C6Cl3F3 (C2/c)

C6Cl3F3 was derived from C6H3F3 (C2/c) by replacing H by Cl.

We optimised the atoms and lattice with plane-wave r2SCAN+D3(BJ) in VASP, keeping the symmetry. We then ran the hybrid HSE06+D3(BJ) (VASP) and the hybrid r2SCAN0 (VASP) on the result. For comparison we relaxed it with rev-vdW-DF2 (Quantum ESPRESSO).

Computing times, on virtual CPUs of a shared Intel Xeon server
Method | k-points | One run
r2SCAN+D3(BJ) (VASP) | 3×3×3 | not given
r2SCAN+D3(BJ) (GPAW) | 3×3×3 | 13 min on 8 CPUs
rev-vdW-DF2 (Quantum ESPRESSO) | 3×3×3 | not given
SCAN+rVV10 (VASP) | 3×3×3 | not given
r2SCAN0 (VASP) | 2×2×2 | not given
HSE06+D3(BJ) (VASP) | 2×2×2 | not given
One run is the wall time to compute the 24-atom cell from scratch, at fixed geometry with those k-points, plus any analysis of its bands, orbitals and charges, which differs between methods.

An atom moved by 1.1 Å as the cell relaxed, so its bonds may not be those that it was built with. The cell's proportions changed by 25% as it relaxed. The formation energy's elemental references include diamond-cubic C. r2SCAN0 is a global hybrid on r2SCAN. r2SCAN0 typically makes a semiconductor's gap 0.7 eV too wide.

data_C6Cl3F3
_symmetry_space_group_name_H-M 'C2/c'
_symmetry_Int_Tables_number 15
_cell_length_a 9.413
_cell_length_b 13.021
_cell_length_c 6.877
_cell_angle_alpha 90
_cell_angle_beta 120.38
_cell_angle_gamma 90
loop_
_atom_site_label
_atom_site_fract_x
_atom_site_fract_y
_atom_site_fract_z
Cl1 0 0.2036 0.75
Cl2 0.1767 0.4193 0.1271
C1 0 0.1414 0.25
C2 0 0.0729 0.75
C3 0.1421 0.0878 0.3024
C4 0.1446 0.0191 0.8044
F1 0 0.2441 0.25
F2 0.2778 0.141 0.3506

Property | r2SCAN+D3(BJ) | HSE06+D3(BJ) | rev-vdW-DF2 | r2SCAN0
Band gap (eV) | 3.82 | 4.77 | 3.27 | 5.71
Formation energy (eV/atom) | −0.554 | n/a | −0.500 | n/a
Volume per atom (Å³) | 15.15 | n/a | 15.47 | n/a
Harmonic-mean electron mass (m_e) | 0.672 | n/a | 0.655 | n/a

In r2SCAN+D3(BJ) the gap is indirect; the valence edge is mainly C p and Cl p.